Relaxed structures: MgSc3O

In MgSc3O, every O atom was replaced by C, N, S or Se. Each began in the structure of MgSc3O, and the atoms and the lattice relaxed within its symmetry.

MgSc3O (Cmmm), relaxed in PBEsol (VASP):
{"group": "Cmmm", "cell": {"a": 6.362, "b": 12.722, "c": 4.407}, "sites": [["Mg", "4j", 0, 0.3792, 0.5], ["O", "4i", 0, 0.1314, 0], ["Sc", "4e", 0.25, 0.25, 0], ["Sc", "4g", 0.233, 0, 0], ["Sc", "4j", 0, 0.1298, 0.5]]}

MgSc3O (Cmmm), relaxed in BEEF-vdW (VASP):
{"group": "Cmmm", "cell": {"a": 6.429, "b": 12.879, "c": 4.467}, "sites": [["Mg", "4j", 0, 0.3792, 0.5], ["O", "4i", 0, 0.1321, 0], ["Sc", "4e", 0.25, 0.25, 0], ["Sc", "4g", 0.2352, 0, 0], ["Sc", "4j", 0, 0.1292, 0.5]]}

MgSc3C (Cmmm), relaxed in PBEsol (VASP):
{"group": "Cmmm", "cell": {"a": 6.517, "b": 12.953, "c": 4.565}, "sites": [["C", "4i", 0, 0.1275, 0], ["Mg", "4j", 0, 0.3795, 0.5], ["Sc", "4e", 0.25, 0.25, 0], ["Sc", "4g", 0.2357, 0, 0], ["Sc", "4j", 0, 0.1332, 0.5]]}

MgSc3C (Cmmm), relaxed in BEEF-vdW (VASP):
{"group": "Cmmm", "cell": {"a": 6.572, "b": 13.07, "c": 4.608}, "sites": [["C", "4i", 0, 0.1274, 0], ["Mg", "4j", 0, 0.3797, 0.5], ["Sc", "4e", 0.25, 0.25, 0], ["Sc", "4g", 0.2359, 0, 0], ["Sc", "4j", 0, 0.1337, 0.5]]}

MgSc3N (Cmmm), relaxed in PBEsol (VASP):
{"group": "Cmmm", "cell": {"a": 6.426, "b": 12.747, "c": 4.44}, "sites": [["Mg", "4j", 0, 0.3802, 0.5], ["N", "4i", 0, 0.1302, 0], ["Sc", "4e", 0.25, 0.25, 0], ["Sc", "4g", 0.2311, 0, 0], ["Sc", "4j", 0, 0.133, 0.5]]}

MgSc3N (Cmmm), relaxed in BEEF-vdW (VASP):
{"group": "Cmmm", "cell": {"a": 6.487, "b": 12.884, "c": 4.485}, "sites": [["Mg", "4j", 0, 0.3804, 0.5], ["N", "4i", 0, 0.1305, 0], ["Sc", "4e", 0.25, 0.25, 0], ["Sc", "4g", 0.2318, 0, 0], ["Sc", "4j", 0, 0.1331, 0.5]]}

MgSc3S (Cmmm), relaxed in PBEsol (VASP):
{"group": "Cmmm", "cell": {"a": 6.752, "b": 13.646, "c": 4.838}, "sites": [["Mg", "4j", 0, 0.3745, 0.5], ["S", "4i", 0, 0.1233, 0], ["Sc", "4e", 0.25, 0.25, 0], ["Sc", "4g", 0.2372, 0.5, 0], ["Sc", "4j", 0, 0.1305, 0.5]]}

MgSc3S (Cmmm), relaxed in BEEF-vdW (VASP):
{"group": "Cmmm", "cell": {"a": 6.831, "b": 13.779, "c": 4.893}, "sites": [["Mg", "4j", 0, 0.3749, 0.5], ["S", "4i", 0, 0.1232, 0], ["Sc", "4e", 0.25, 0.25, 0], ["Sc", "4g", 0.2352, 0.5, 0], ["Sc", "4j", 0, 0.1304, 0.5]]}

MgSc3Se (Cmmm), unstable to distortion according to a learned potential, relaxed in PBEsol (VASP):
{"group": "Cmmm", "cell": {"a": 6.937, "b": 13.951, "c": 4.998}, "sites": [["Mg", "4j", 0, 0.3747, 0.5], ["Sc", "4e", 0.25, 0.25, 0], ["Sc", "4g", 0.2216, 0.5, 0], ["Sc", "4j", 0, 0.1352, 0.5], ["Se", "4i", 0, 0.1199, 0]]}

MgSc3Se (Cmmm), unstable to distortion according to a learned potential, relaxed in BEEF-vdW (VASP):
{"group": "Cmmm", "cell": {"a": 7.027, "b": 14.106, "c": 5.058}, "sites": [["Mg", "4j", 0, 0.376, 0.5], ["Sc", "4e", 0.25, 0.25, 0], ["Sc", "4g", 0.2184, 0.5, 0], ["Sc", "4j", 0, 0.1385, 0.5], ["Se", "4i", 0, 0.1193, 0]]}

MgSc3C (Cmmm), held on the lattice of MgSc3O, relaxed in r2SCAN (VASP):
{"group": "Cmmm", "cell": {"a": 6.41, "b": 12.832, "c": 4.459}, "sites": [["C", "4i", 0, 0.1267, 0], ["Mg", "4j", 0, 0.3803, 0.5], ["Sc", "4e", 0.25, 0.25, 0], ["Sc", "4g", 0.2418, 0, 0], ["Sc", "4j", 0, 0.1342, 0.5]]}

MgSc3C (Cmmm), held on the lattice of MgSc3O, relaxed in PBEsol (VASP):
{"group": "Cmmm", "cell": {"a": 6.362, "b": 12.722, "c": 4.407}, "sites": [["C", "4i", 0, 0.1262, 0], ["Mg", "4j", 0, 0.3791, 0.5], ["Sc", "4e", 0.25, 0.25, 0], ["Sc", "4g", 0.2421, 0, 0], ["Sc", "4j", 0, 0.1325, 0.5]]}

MgSc3C (Cmmm), held on the lattice of MgSc3O, relaxed in BEEF-vdW (VASP):
{"group": "Cmmm", "cell": {"a": 6.429, "b": 12.879, "c": 4.467}, "sites": [["C", "4i", 0, 0.1264, 0], ["Mg", "4j", 0, 0.3794, 0.5], ["Sc", "4e", 0.25, 0.25, 0], ["Sc", "4g", 0.2415, 0, 0], ["Sc", "4j", 0, 0.1331, 0.5]]}
